Relaxed structures: La6GeSe5

Films of La6GeSe5 with (010) faces were cut to different thicknesses. Each has the bulk's composition, and bare surfaces. Indices refer to the conventional cell of the ordered crystal (C2/m). On the cubic axes of the simpler crystal in which Ge and Se aren't told apart, (010) is of the type {110}. The in-plane lattice was held at the bulk's, and all atoms relaxed.

La6GeSe5 (C2/m), relaxed in PBEsol:
{"group": "C2/m", "cell": {"a": 7.413, "b": 12.839, "c": 7.419, "beta": 109.44}, "sites": [["Ge", "2a", 0, 0, 0], ["La", "4i", 0.2472, 0, 0.7528], ["La", "8j", 0.2472, 0.1647, 0.2475], ["Se", "2d", 0, 0.5, 0.5], ["Se", "4g", 0, 0.3332, 0], ["Se", "4h", 0, 0.1671, 0.5]]}

The (010) surface of La6GeSe5 (C2/m), 6.4 Å film, relaxed in r2SCAN:
12
Lattice="7.5294 -0.0012 0 -2.5051 7.0946 0 0 0 17.2905" pbc="T T F"
Se 0 0 6.46
Se 2.512 3.547 6.46
La 5.023 1.775 6.669
La 0.002 5.318 6.669
Se 3.765 -0.001 8.645
La 1.237 1.787 8.645
Ge -1.253 3.547 8.645
La 3.787 5.307 8.645
La 5.023 1.775 10.622
La 0.002 5.318 10.622
Se 0 0 10.831
Se 2.512 3.547 10.83

The (010) surface of La6GeSe5 (C2/m), 6.4 Å film, relaxed in PBEsol:
12
Lattice="7.419 -0.0001 0 -2.4674 6.9898 0 0 0 17.2905" pbc="T T F"
Se 0 0 6.481
Se 2.476 3.495 6.482
La 4.942 1.74 6.682
La 0.009 5.25 6.682
Se 3.71 0 8.645
La 1.231 1.752 8.645
Ge -1.234 3.495 8.645
La 3.72 5.238 8.645
La 4.942 1.74 10.609
La 0.009 5.25 10.609
Se 0 0 10.809
Se 2.476 3.495 10.809

The (010) surface of La6GeSe5 (C2/m), 12.8 Å film, relaxed in r2SCAN:
24
Lattice="7.5294 -0.0012 0 -2.5051 7.0946 0 0 0 23.7099" pbc="T T F"
Se 0 0 6.396
Se 2.512 3.547 6.393
La 5.021 1.772 6.645
La 0.003 5.322 6.645
La 1.231 1.796 8.541
La 3.793 5.298 8.541
Se 3.765 -0.001 8.63
Ge -1.253 3.547 8.578
La 5.037 1.801 10.731
La -0.013 5.292 10.731
Se 0 0 10.755
Se 2.512 3.547 10.764
Se 3.765 -0.001 12.946
La 1.24 1.745 12.979
Se -1.253 3.547 12.955
La 3.785 5.349 12.979
Ge 0 0 15.132
Se 2.512 3.547 15.08
La 5.046 1.75 15.169
La -0.022 5.343 15.169
La 1.256 1.774 17.065
La 3.768 5.319 17.065
Se 3.765 -0.001 17.317
Se -1.253 3.547 17.313

The (010) surface of La6GeSe5 (C2/m), 12.8 Å film, relaxed in PBEsol:
24
Lattice="7.419 -0.0001 0 -2.4674 6.9898 0 0 0 23.7099" pbc="T T F"
Se 0 0 6.475
Se 2.476 3.495 6.472
La 4.939 1.734 6.714
La 0.013 5.255 6.714
La 1.228 1.758 8.607
Ge -1.234 3.495 8.624
La 3.723 5.231 8.607
Se 3.71 0 8.683
Se 0 0 10.772
La 4.955 1.762 10.778
Se 2.476 3.495 10.774
La -0.003 5.228 10.778
Se 3.71 0 12.936
La 1.231 1.733 12.932
Se -1.234 3.495 12.938
La 3.721 5.257 12.932
Se 2.476 3.495 15.027
Ge 0 0 15.086
La 4.957 1.736 15.103
La -0.005 5.253 15.103
La 1.246 1.76 16.996
La 3.705 5.229 16.996
Se 3.71 0 17.238
Se -1.234 3.495 17.235

The (010) surface of La6GeSe5 (C2/m), 19.3 Å film, relaxed in r2SCAN:
36
Lattice="7.5294 -0.0012 0 -2.5051 7.0946 0 0 0 30.1293" pbc="T T F"
Se 0 0 6.354
Se 2.512 3.547 6.354
La 5.021 1.771 6.606
La 0.003 5.323 6.606
La 1.229 1.794 8.496
Ge -1.253 3.547 8.526
La 3.796 5.299 8.496
Se 3.765 -0.001 8.581
Se 0 0 10.716
La 5.036 1.802 10.688
Se 2.512 3.547 10.729
La -0.011 5.292 10.688
Se 3.765 -0.001 12.892
La 1.235 1.74 12.929
Se -1.253 3.547 12.901
La 3.789 5.353 12.929
Ge 0 0 15.065
La 5.064 1.736 15.065
Se 2.512 3.547 15.065
La -0.04 5.358 15.065
Se 3.765 -0.001 17.237
La 1.235 1.74 17.2
Se -1.253 3.547 17.229
La 3.789 5.353 17.2
Se 0 0 19.414
La 5.036 1.802 19.442
Se 2.512 3.547 19.4
La -0.011 5.292 19.442
Se 3.765 -0.001 21.548
La 1.229 1.794 21.633
Ge -1.253 3.547 21.604
La 3.796 5.299 21.633
La 5.021 1.771 23.523
La 0.003 5.323 23.523
Se 0 0 23.775
Se 2.512 3.547 23.775

The (010) surface of La6GeSe5 (C2/m), 19.3 Å film, relaxed in PBEsol:
36
Lattice="7.419 -0.0001 0 -2.4674 6.9898 0 0 0 30.1293" pbc="T T F"
Se 0 0 6.475
Se 2.476 3.495 6.475
La 4.94 1.734 6.716
La 0.012 5.255 6.716
La 1.225 1.757 8.605
Ge -1.234 3.495 8.622
La 3.726 5.232 8.605
Se 3.71 0 8.679
Se 0 0 10.78
La 4.954 1.762 10.771
Se 2.476 3.495 10.786
La -0.002 5.227 10.771
Se 3.71 0 12.932
La 1.226 1.727 12.945
Se -1.234 3.495 12.931
La 3.726 5.262 12.945
Ge 0 0 15.065
La 4.973 1.725 15.065
Se 2.476 3.495 15.065
La -0.022 5.264 15.065
Se 3.71 0 17.197
La 1.226 1.727 17.185
Se -1.234 3.495 17.198
La 3.726 5.262 17.185
Se 0 0 19.349
Se 2.476 3.495 19.344
La 4.954 1.762 19.358
La -0.002 5.227 19.358
Se 3.71 0 21.451
La 1.225 1.757 21.524
Ge -1.234 3.495 21.507
La 3.726 5.232 21.524
La 4.94 1.734 23.413
La 0.012 5.255 23.413
Se 0 0 23.654
Se 2.476 3.495 23.654
